Tetragonal ScSi2NbO8 from first principles

The starting structure is that of ZrSiO4 (I4_1/amd), with Zr replaced by equal parts of Sc and Nb in one ordered arrangement.

Structure relaxed by PBE in the program Quantum ESPRESSO. Also run on that structure: r2SCAN (GPAW). Relaxed separately: the machine-learned potential MACE-MPA-0.

Computing times, on virtual CPUs of a shared server
Method | k-points | One run
PBE (Quantum ESPRESSO) | 6×6×6 | 2.7 min on 8 CPUs
r2SCAN (GPAW) | 6×6×6 | not given
MACE-MPA-0 | n/a | under 1 s on 1 CPU
One run is the wall time to compute the 12-atom cell from scratch, at fixed geometry with those k-points, plus any analysis of its bands, orbitals and charges, which differs between methods.

The crystal is tetragonal (I-4m2). Its primitive cell in extended XYZ format, in Å:
12
Lattice="-3.2711 3.2711 2.9746 3.2711 -3.2711 2.9746 3.2711 3.2711 -2.9746" pbc="T T T"
O 3.271 2.014 -1.049
O 4.457 0 0.364
O 2.085 0 0.364
O 0 1.257 1.925
O 2.014 3.271 1.049
O 3.271 1.186 2.611
O 3.271 -1.186 2.611
O 1.257 0 4.024
Si 0 0 2.975
Si 3.271 0 1.487
Sc 0 0 0
Nb 0 3.271 1.487

Sc has 8 O at 2.12 to 2.30 Å; Nb has 8 O at 2.06 to 2.20 Å; Si has 4 O at 1.63 to 1.64 Å.

Property | Method and value
Band gap (eV) | PBE gives 2.87, r2SCAN gives 3.27
Formation energy (eV/atom) | PBE gives −2.852, MACE-MPA-0 gives −2.986
Volume per atom (Å³) | PBE gives 10.61, MACE-MPA-0 gives 10.84
Bulk modulus (GPa) | MACE-MPA-0 gives 199
Harmonic-mean electron mass (m_e) | PBE gives 2.054
Harmonic-mean hole mass (m_e) | PBE gives 2.57

In PBE the gap is indirect; the valence edge is mainly O p; the conduction edge is mainly Nb d.

At 0 K, MACE-MPA-0 finds no imaginary vibration at the zone centre.